Relaxed structures: CsAuI4O12

One point defect at a time was put into CsAuI4O12: O vacancy (site 4 of 6); I vacancy (site 1 of 2); I vacancy (site 2 of 2). The perfect cell has 36 atoms. Its lattice was held, and the atoms relaxed.

CsAuI4O12 (C2), relaxed in PBEsol:
{"group": "C2", "cell": {"a": 13.712, "b": 5.746, "c": 8.179, "beta": 107.86}, "sites": [["Au", "2a", 0, 0.8171, 0], ["Cs", "2b", 0, 0.9993, 0.5], ["I", "4c", 0.1568, 0.5217, 0.8486], ["I", "4c", 0.1807, 0.5743, 0.334], ["O", "4c", 0.0322, 0.4472, 0.7067], ["O", "4c", 0.0988, 0.8365, 0.2327], ["O", "4c", 0.1199, 0.8243, 0.911], ["O", "4c", 0.154, 0.3703, 0.0435], ["O", "4c", 0.2032, 0.1739, 0.7052], ["O", "4c", 0.2043, 0.7012, 0.548]]}

CsAuI4O12 (C2), relaxed in r2SCAN:
{"group": "C2", "cell": {"a": 13.882, "b": 5.675, "c": 8.478, "beta": 108.62}, "sites": [["Au", "2b", 0, 0.8192, 0.5], ["Cs", "2a", 0, 0.9987, 0], ["I", "4c", 0.155, 0.526, 0.3491], ["I", "4c", 0.1787, 0.5764, 0.8307], ["O", "4c", 0.0334, 0.4548, 0.2043], ["O", "4c", 0.0985, 0.8387, 0.7283], ["O", "4c", 0.1185, 0.8255, 0.414], ["O", "4c", 0.1516, 0.3624, 0.5293], ["O", "4c", 0.2021, 0.6987, 0.0359], ["O", "4c", 0.2069, 0.1661, 0.2077]]}

A neutral O vacancy (site 4 of 6) in CsAuI4O12 (C2), 36-atom cell, relaxed in PBEsol:
35
Lattice="-6.8553 -2.8729 -0.1004 -4.2323 2.8729 -7.8478 2.6229 -5.7459 -7.7474" pbc="T T T"
O -6.248 -4.767 -13.903
O -3.713 -3.847 -13.345
O -1.124 -3.961 -12.224
Au -2.969 -4.031 -11.512
O -7.914 -3.49 -11.52
O -4.878 -4.019 -10.843
I -5.516 -5.784 -10.544
O -2.233 -3.963 -9.669
O -6.429 -1.776 -9.692
O 0.237 -5.172 -9.623
O -4.077 -0.192 -9.504
O -4.241 -6.3 -9.393
I -8.129 -2.314 -9.321
I -1.391 -5.496 -8.905
O -6.832 -4.626 -8.365
O -6.967 1.232 -8.111
Cs -4.256 -2.757 -7.903
O -8.291 -1.586 -7.666
Cs -4.257 2.767 -7.7
O -1.324 -4.661 -7.293
I -0.231 -2.382 -6.566
I -7.165 0.417 -6.46
O -4.19 -5.903 -6.376
O -4.416 -0.211 -6.389
O -1.941 -1.843 -6.342
O -6.257 -3.718 -5.903
I -2.952 -5.529 -5.126
I -3.084 0.063 -5.13
O -3.63 -3.765 -4.707
O -0.671 -3.58 -4.273
O -7.439 -0.768 -4.325
Au -5.522 -3.817 -4.076
O -0.545 -0.941 -3.326
I -1.187 -2.671 -2.784
O -4.799 -3.69 -2.245

A neutral O vacancy (site 4 of 6) in CsAuI4O12 (C2), 36-atom cell, relaxed in r2SCAN:
35
Lattice="-6.9407 -2.8374 -0.029 -4.2004 2.8374 -8.0515 2.7403 -5.6747 -8.0225" pbc="T T T"
O -6.136 -4.747 -14.299
O -3.621 -3.799 -13.753
O -1.028 -3.884 -12.638
Au -2.873 -3.953 -11.906
O -7.82 -3.506 -11.9
O -4.783 -3.926 -11.212
I -5.444 -5.652 -10.843
O -2.125 -3.884 -10.054
O 0.317 -5.128 -9.928
O -6.461 -1.783 -9.861
O -4.056 -0.158 -9.72
O -4.228 -6.11 -9.619
I -8.155 -2.294 -9.532
I -1.322 -5.397 -9.253
O -6.861 -4.54 -8.443
O -6.968 1.163 -8.237
Cs -4.196 -2.767 -8.11
O -8.374 -1.618 -7.886
Cs -4.24 2.75 -7.925
O -1.281 -4.591 -7.647
I -0.145 -2.343 -6.743
I -7.182 0.412 -6.598
O -4.176 -5.803 -6.514
O -1.852 -1.885 -6.454
O -4.385 -0.226 -6.517
O -6.276 -3.667 -5.974
I -2.954 -5.443 -5.26
I -3.072 0.097 -5.267
O -3.65 -3.722 -4.782
O -0.624 -3.608 -4.264
O -7.494 -0.797 -4.272
Au -5.544 -3.777 -4.132
O -0.483 -0.945 -3.434
I -1.146 -2.631 -2.849
O -4.82 -3.647 -2.29

A neutral I vacancy (site 1 of 2) in CsAuI4O12 (C2), 36-atom cell, spin-polarized, relaxed in PBEsol:
35
Lattice="-6.8553 -2.8729 -0.1004 -4.2323 2.8729 -7.8478 2.6229 -5.7459 -7.7474" pbc="T T T"
Cs -1.805 -2.981 -15.316
O -6.375 -4.825 -13.77
O -3.786 -4.01 -13.23
I -7.114 -2.668 -12.814
O -1.097 -4.134 -12.088
Au -3.004 -4.2 -11.406
O -7.889 -3.341 -11.288
O -4.939 -4.219 -10.702
I -5.525 -5.994 -10.535
O -4.106 -6.71 -9.726
O 0.134 -5.46 -9.589
O -2.247 -4.116 -9.561
O -6.419 -1.616 -9.479
O -4.024 0.023 -9.39
I -8.135 -2.076 -9.172
I -1.455 -5.671 -8.743
O -6.154 -5.088 -8.379
O -7.106 1.187 -7.962
Cs -4.123 -2.602 -7.823
O -8.442 -1.268 -7.517
O -1.266 -4.748 -7.182
O -1.586 -1.684 -6.904
I -0.027 -2.491 -6.615
O -5.883 -0.78 -6.526
I -7.294 0.288 -6.34
O -4.131 -5.999 -6.179
O -6.093 -3.803 -5.939
O -3.434 0.761 -5.225
O -3.521 -3.744 -4.706
O -7.516 -0.77 -4.524
Au -5.421 -3.765 -4.091
O -0.663 -3.505 -4.137
O -0.44 -0.821 -3.351
I -1.117 -2.48 -2.713
O -4.742 -3.513 -2.231

A neutral I vacancy (site 2 of 2) in CsAuI4O12 (C2), 36-atom cell, spin-polarized, relaxed in PBEsol:
35
Lattice="-6.8553 -2.8729 -0.1004 -4.2323 2.8729 -7.8478 2.6229 -5.7459 -7.7474" pbc="T T T"
Cs -8.354 -5.725 -15.586
O -6.048 -4.553 -14.118
O -3.499 -3.89 -13.231
O -0.993 -4.21 -11.934
O -7.675 -3.581 -11.68
Au -2.902 -4.311 -11.389
I -5.88 -5.671 -10.76
O -4.786 -4.109 -10.784
O -6.408 -1.782 -9.636
O -3.953 -0.207 -9.598
O -2.532 -4.689 -9.49
O -5.167 -6.62 -9.435
I -8.102 -2.314 -9.284
O -1.139 -4.517 -9.069
O -6.821 -4.41 -8.334
O -6.518 1.171 -8.115
Cs -4.222 -2.716 -7.953
O -1.091 -4.521 -7.799
O -8.307 -1.653 -7.606
I -0.154 -2.279 -6.568
I -6.993 0.48 -6.524
O -4.276 -5.875 -6.444
O -1.906 -1.821 -6.396
O -4.281 -0.314 -6.157
O -6.266 -3.626 -5.82
I -2.948 -5.488 -5.286
I -2.869 -0.048 -5.067
O -3.626 -3.789 -4.734
O -7.688 -0.736 -4.43
O -0.638 -3.344 -4.343
Au -5.475 -3.759 -4.004
O -3.21 -1.197 -3.729
O -0.468 -0.808 -3.169
I -1.137 -2.57 -2.754
O -4.711 -3.65 -2.196
